Relaxed structures: HfTi2In

In HfTi2In, one In atom in 8 was replaced by Zn or Pb. All runs used one cell of 32 atoms, in which the atoms and the lattice relaxed.

HfTi2In (P4/mmm), relaxed in r2SCAN+rVV10:
{"group": "P4/mmm", "cell": {"a": 4.25, "c": 4.193}, "sites": [["Hf", "1a", 0, 0, 0], ["In", "1c", 0.5, 0.5, 0], ["Ti", "2e", 0, 0.5, 0.5]]}

HfTi2In (P4/mmm), relaxed in HSE06:
{"group": "P4/mmm", "cell": {"a": 4.261, "c": 4.241}, "sites": [["Hf", "1a", 0, 0, 0], ["In", "1c", 0.5, 0.5, 0], ["Ti", "2e", 0, 0.5, 0.5]]}

Zn substituting for In in HfTi2In (P4/mmm), 1 in 8, relaxed in r2SCAN:
{"group": "I4/mmm", "cell": {"a": 8.486, "c": 16.815}, "sites": [["Hf", "8f", 0.25, 0.25, 0.25], ["Hf", "8h", 0.2455, 0.2455, 0.5], ["In", "2a", 0, 0, 0], ["In", "4c", 0, 0.5, 0], ["In", "4d", 0, 0.5, 0.25], ["In", "4e", 0, 0, 0.2493], ["Ti", "16n", 0, 0.2459, 0.3762], ["Ti", "16n", 0, 0.2499, 0.1243], ["Zn", "2b", 0, 0, 0.5]]}

Zn substituting for In in HfTi2In (P4/mmm), 1 in 8, relaxed in PBEsol:
{"group": "I4/mmm", "cell": {"a": 8.416, "c": 16.567}, "sites": [["Hf", "8f", 0.25, 0.25, 0.25], ["Hf", "8h", 0.2454, 0.2454, 0.5], ["In", "2a", 0, 0, 0], ["In", "4c", 0, 0.5, 0], ["In", "4d", 0, 0.5, 0.25], ["In", "4e", 0, 0, 0.2492], ["Ti", "16n", 0, 0.2455, 0.3763], ["Ti", "16n", 0, 0.2501, 0.1243], ["Zn", "2b", 0, 0, 0.5]]}

Zn substituting for In in HfTi2In (P4/mmm), 1 in 8, relaxed in r2SCAN+rVV10:
{"group": "I4/mmm", "cell": {"a": 8.458, "c": 16.738}, "sites": [["Hf", "8f", 0.25, 0.25, 0.25], ["Hf", "8h", 0.2455, 0.2455, 0.5], ["In", "2a", 0, 0, 0], ["In", "4c", 0, 0.5, 0], ["In", "4d", 0, 0.5, 0.25], ["In", "4e", 0, 0, 0.2493], ["Ti", "16n", 0, 0.2458, 0.3762], ["Ti", "16n", 0, 0.2499, 0.1243], ["Zn", "2b", 0, 0, 0.5]]}

Zn substituting for In in HfTi2In (P4/mmm), 1 in 8, relaxed in HSE06:
{"group": "I4/mmm", "cell": {"a": 8.479, "c": 16.951}, "sites": [["Hf", "8f", 0.25, 0.25, 0.25], ["Hf", "8h", 0.2458, 0.2458, 0.5], ["In", "2a", 0, 0, 0], ["In", "4c", 0, 0.5, 0], ["In", "4d", 0, 0.5, 0.25], ["In", "4e", 0, 0, 0.2497], ["Ti", "16n", 0, 0.2475, 0.3758], ["Ti", "16n", 0, 0.2498, 0.1246], ["Zn", "2b", 0, 0, 0.5]]}

Pb substituting for In in HfTi2In (P4/mmm), 1 in 8, relaxed in r2SCAN:
{"group": "I4/mmm", "cell": {"a": 8.542, "c": 16.846}, "sites": [["Hf", "8f", 0.25, 0.25, 0.25], ["Hf", "8h", 0.2485, 0.2485, 0], ["In", "2a", 0, 0, 0], ["In", "4c", 0, 0.5, 0], ["In", "4d", 0, 0.5, 0.25], ["In", "4e", 0, 0, 0.2499], ["Pb", "2b", 0, 0, 0.5], ["Ti", "16n", 0, 0.2503, 0.1251], ["Ti", "16n", 0, 0.2513, 0.3745]]}

Pb substituting for In in HfTi2In (P4/mmm), 1 in 8, relaxed in PBEsol:
{"group": "I4/mmm", "cell": {"a": 8.476, "c": 16.593}, "sites": [["Hf", "8f", 0.25, 0.25, 0.25], ["Hf", "8h", 0.2484, 0.2484, 0], ["In", "2a", 0, 0, 0], ["In", "4c", 0, 0.5, 0], ["In", "4d", 0, 0.5, 0.25], ["In", "4e", 0, 0, 0.25], ["Pb", "2b", 0, 0, 0.5], ["Ti", "16n", 0, 0.2502, 0.1251], ["Ti", "16n", 0, 0.2515, 0.3745]]}

Pb substituting for In in HfTi2In (P4/mmm), 1 in 8, relaxed in r2SCAN+rVV10:
{"group": "I4/mmm", "cell": {"a": 8.518, "c": 16.759}, "sites": [["Hf", "8f", 0.25, 0.25, 0.25], ["Hf", "8h", 0.2485, 0.2485, 0.5], ["In", "2b", 0, 0, 0.5], ["In", "4c", 0, 0.5, 0], ["In", "4d", 0, 0.5, 0.25], ["In", "4e", 0, 0, 0.25], ["Pb", "2a", 0, 0, 0], ["Ti", "16n", 0, 0.2502, 0.3749], ["Ti", "16n", 0, 0.2513, 0.1255]]}

Pb substituting for In in HfTi2In (P4/mmm), 1 in 8, relaxed in HSE06:
{"group": "I4/mmm", "cell": {"a": 8.541, "c": 16.948}, "sites": [["Hf", "8f", 0.25, 0.25, 0.25], ["Hf", "8h", 0.2486, 0.2486, 0.5], ["In", "2b", 0, 0, 0.5], ["In", "4c", 0, 0.5, 0], ["In", "4d", 0, 0.5, 0.25], ["In", "4e", 0, 0, 0.2501], ["Pb", "2a", 0, 0, 0], ["Ti", "16n", 0, 0.2501, 0.3749], ["Ti", "16n", 0, 0.2508, 0.1253]]}
